Relaxed structures: Mn2HfTiO6

In Mn2HfTiO6, every Hf atom was replaced by Zr or Sn. Each began in the structure of Mn2HfTiO6, and the atoms and the lattice relaxed within its symmetry.

Mn2ZrTiO6 (R3), spin-polarized, relaxed in PBE (GPAW):
{"group": "R3", "cell": {"a": 5.299, "c": 14.422}, "sites": [["Mn", "3a", 0, 0, 0.3597], ["Mn", "3a", 0, 0, 0.6427], ["O", "9b", 0.0048, 0.2985, 0.7542], ["O", "9b", 0.0382, 0.6985, 0.9122], ["Ti", "3a", 0, 0, 0.8533], ["Zr", "3a", 0, 0, 0.145]]}
